Relaxed structures: IrSbS

In IrSbS, one S atom in 8 was replaced by B, Cl or Se. All runs used one cell of 24 atoms, in which the atoms and the lattice relaxed.

B substituting for S in IrSbS (Pmn21), 1 in 8, relaxed in LDA (VASP):
24
Lattice="-0.0211 4.874 6.0247 -0.0097 -4.885 6.0336 7.5687 -4.8883 -0.0148" pbc="T T T"
Sb 0.036 0.22 2.271
Ir 1.895 -1.359 2.973
Ir 5.65 -1.358 2.985
S 0.016 -2.657 3.801
S 3.779 -2.7 3.756
S -0.012 2.191 3.809
Sb 1.908 -5.059 5.267
Sb 5.681 -5.088 5.252
Sb 5.704 -0.191 5.262
Sb 1.883 -0.397 5.391
Ir 3.809 -3.522 5.98
Ir -0.012 1.339 6.019
Ir 3.79 1.327 5.99
Ir 0.118 -3.389 6.083
S 5.671 -7.096 6.801
S 5.666 -2.202 6.785
S 1.889 2.641 6.776
B 1.497 -2.139 7.079
Sb 3.737 0.131 8.238
Sb 3.749 -4.672 8.267
Sb 7.541 -4.714 8.27
Ir 1.841 -1.419 8.978
Ir 5.66 -1.36 9.007
S 3.751 -2.698 9.805

Cl substituting for S in IrSbS (Pmn21), 1 in 8, relaxed in LDA (VASP):
24
Lattice="0 4.9418 6.0394 0 -4.9116 6.0148 7.7047 -4.9267 -0.0123" pbc="T T T"
Sb 7.693 -4.748 2.251
Ir 5.777 -1.352 3.009
Ir 1.926 -1.345 3.026
S 7.684 -7.617 3.772
S 3.873 -2.69 3.784
S 7.701 -2.677 3.784
Sb 1.926 -0.053 5.207
Sb 1.926 -5.075 5.305
Sb 5.812 -5.128 5.274
Sb 5.745 -0.201 5.286
Ir 7.632 -8.53 5.978
Ir 3.925 -3.603 5.99
Ir 7.701 -3.559 6.025
Ir 3.856 1.368 6.038
S 5.782 -7.167 6.792
Cl 1.926 -2.163 6.828
S 5.775 -2.241 6.804
S 1.926 2.713 6.828
Sb 3.864 -4.733 8.278
Sb 7.703 -4.718 8.312
Sb 3.854 0.209 8.324
Ir 5.78 -1.337 9.036
Ir 1.926 -1.302 9.109
S 3.856 -2.662 9.811

Se substituting for S in IrSbS (Pmn21), 1 in 8, relaxed in LDA (VASP):
24
Lattice="0 4.9274 6.0403 0 -4.8968 6.0154 7.695 -4.9121 -0.0124" pbc="T T T"
Sb 7.684 -4.727 2.265
Ir 1.924 -1.334 3.005
Ir 5.774 -1.345 3.01
S 7.687 -7.591 3.772
S 3.855 -2.678 3.784
S 7.692 -2.669 3.789
Sb 1.924 -0.112 5.243
Sb 1.924 -5.077 5.303
Sb 5.793 -5.1 5.274
Sb 5.749 -0.187 5.287
Ir 7.66 -8.486 5.999
Ir 3.883 -3.573 6.011
Ir 0 1.37 6.031
Ir 3.847 1.37 6.031
S 5.768 -7.134 6.79
Se 1.924 -2.207 6.801
S 5.774 -2.222 6.802
S 1.924 2.702 6.823
Sb 3.858 -4.711 8.293
Sb 0.002 0.211 8.315
Sb 3.845 0.211 8.315
Ir 5.768 -1.33 9.038
Ir 1.924 -1.304 9.091
S 3.85 -2.654 9.816
